Relaxed structures: HfZrS2Te2

One point defect at a time was put into HfZrS2Te2: Hf vacancy (site 2 of 2); Zr-on-Hf antisite (site 2 of 2). The perfect cell has 24 atoms. Its lattice was held, and the atoms relaxed.

HfZrS2Te2 (Pm), relaxed in PBE+D3(BJ) (VASP):
{"group": "Pm", "cell": {"a": 6.486, "b": 3.721, "c": 12.741, "beta": 90.1}, "sites": [["Hf", "1a", 0.9981, 0, 0.5173], ["Hf", "1b", 0.4966, 0.5, 0.5226], ["S", "1a", 0.3334, 0, 0.8862], ["S", "1a", 0.6675, 0, 0.624], ["S", "1a", 0.6712, 0, 0.1057], ["S", "1b", 0.163, 0.5, 0.6227], ["Te", "1a", 0.3347, 0, 0.3707], ["Te", "1b", 0.1694, 0.5, 0.1458], ["Te", "1b", 0.8256, 0.5, 0.3685], ["Te", "1b", 0.8356, 0.5, 0.8454], ["Zr", "1a", 0.0019, 0, 0.9962], ["Zr", "1b", 0.503, 0.5, 0.995]]}

A neutral Hf vacancy (site 2 of 2) in HfZrS2Te2 (Pm), 24-atom cell, relaxed in PBE+D3(BJ) (VASP):
23
Lattice="0 -7.4418 0 6.4862 -3.7209 -0.0059 -0.0115 3.7209 12.7407" pbc="T T T"
Zr 3.332 -9.302 0.132
Zr 0.108 -7.436 0.121
Zr 3.343 -5.581 0.115
Zr 0.108 -3.727 0.121
S 4.444 -7.454 1.503
S 4.444 -3.709 1.503
Te 1.209 -5.581 2.034
Te 1.163 -1.86 2.042
S 5.306 -1.86 4.678
S 1.996 -3.791 4.794
S 1.996 0.07 4.794
S 5.226 -5.581 4.884
Hf 3.042 -1.86 5.76
Hf 6.376 -7.399 5.979
Hf 6.376 -3.764 5.979
Te 1.046 -5.581 7.969
Te 4.205 -3.336 8.03
Te 1.004 -1.86 7.987
Te 4.205 -0.385 8.03
Te 5.474 -5.581 10.925
Te 5.564 -1.86 10.964
S 2.247 -3.707 11.456
S 2.247 -0.014 11.456

A neutral Zr-on-Hf antisite (site 2 of 2) in HfZrS2Te2 (Pm), 24-atom cell, relaxed in PBE+D3(BJ) (VASP):
24
Lattice="0 -7.4418 0 6.4862 -3.7209 -0.0059 -0.0115 3.7209 12.7407" pbc="T T T"
Zr 6.472 -7.442 0.043
Zr 6.472 -3.721 0.043
Zr 3.221 -5.581 0.063
Zr 3.221 -1.86 0.063
S 4.321 -7.442 1.448
S 4.321 -3.721 1.448
Te 1.062 -5.581 1.971
Te 1.062 -1.86 1.971
S 5.458 -5.581 4.793
S 2.137 -3.695 4.776
S 5.426 -1.86 4.807
S 2.137 -0.026 4.776
Zr 3.264 -5.581 6.067
Hf 0.011 -3.719 6.15
Hf 3.257 -1.86 6.079
Hf 0.011 -0.002 6.15
Te 4.311 -7.446 8.019
Te 4.311 -3.717 8.019
Te 1.121 -5.581 8.051
Te 1.128 -1.86 8.053
Te 5.375 -5.581 10.879
Te 5.376 -1.86 10.879
S 2.121 -3.721 11.395
S 2.121 0 11.395
